Relaxed structures: MnZnTe2

Films of MnZnTe2 with (10-10) faces were cut to different thicknesses. Each has the bulk's composition, and bare surfaces. The in-plane lattice was held at the bulk's, and all atoms relaxed.

MnZnTe2 (P-3m1), spin-polarized, relaxed in PBE (Quantum ESPRESSO):
{"group": "P-3m1", "cell": {"a": 4.118, "c": 6.621}, "sites": [["Mn", "1a", 0, 0, 0], ["Te", "2d", "1/3", "2/3", 0.7519], ["Zn", "1b", 0, 0, 0.5]]}

The (10-10) surface of MnZnTe2 (P-3m1), 3.6 Å film, spin-polarized, relaxed in PBE (Quantum ESPRESSO):
4
Lattice="4.1177 0 0 0 6.6221 0 0 0 15.3689" pbc="T T F"
Te 0 5.041 6.663
Mn 2.059 0 7.684
Zn 2.059 3.311 7.684
Te 0 1.581 8.706

The (10-10) surface of MnZnTe2 (P-3m1), 7.1 Å film, spin-polarized, relaxed in PBE (Quantum ESPRESSO):
8
Lattice="4.1177 0 0 0 6.6221 0 0 0 18.9223" pbc="T T F"
Te 0 5.017 6.464
Zn 2.059 3.662 7.874
Mn 2.059 6.387 7.877
Te 0 1.654 8.553
Te 2.059 4.968 10.369
Mn 0 0.235 11.045
Zn 0 2.96 11.048
Te 2.059 1.605 12.458

The (10-10) surface of MnZnTe2 (P-3m1), 10.7 Å film, spin-polarized, relaxed in PBE (Quantum ESPRESSO):
12
Lattice="4.1177 0 0 0 6.6221 0 0 0 22.4756" pbc="T T F"
Te 0 4.968 6.385
Zn 2.059 3.583 7.724
Mn 2.059 6.44 7.762
Te 0 1.619 8.693
Te 2.059 4.955 10.18
Mn 0 0 11.238
Zn 0 3.311 11.238
Te 2.059 1.667 12.296
Te 0 5.003 13.783
Mn 2.059 0.182 14.714
Zn 2.059 3.039 14.752
Te 0 1.654 16.09

The (10-10) surface of MnZnTe2 (P-3m1), 14.2 Å film, spin-polarized, relaxed in PBE (Quantum ESPRESSO):
16
Lattice="4.1177 0 0 0 6.6221 0 0 0 26.029" pbc="T T F"
Te 0 4.762 6.298
Zn 2.059 3.377 7.666
Mn 2.059 6.147 7.714
Te 0 1.372 8.517
Te 2.059 4.724 10.155
Zn 0 2.832 10.883
Mn 0 6.495 11.174
Te 2.059 1.538 12.327
Te 0 5.084 13.702
Mn 2.059 0.128 14.855
Zn 2.059 3.79 15.146
Te 0 1.898 15.874
Te 2.059 5.25 17.512
Mn 0 0.475 18.314
Zn 0 3.245 18.363
Te 2.059 1.86 19.731
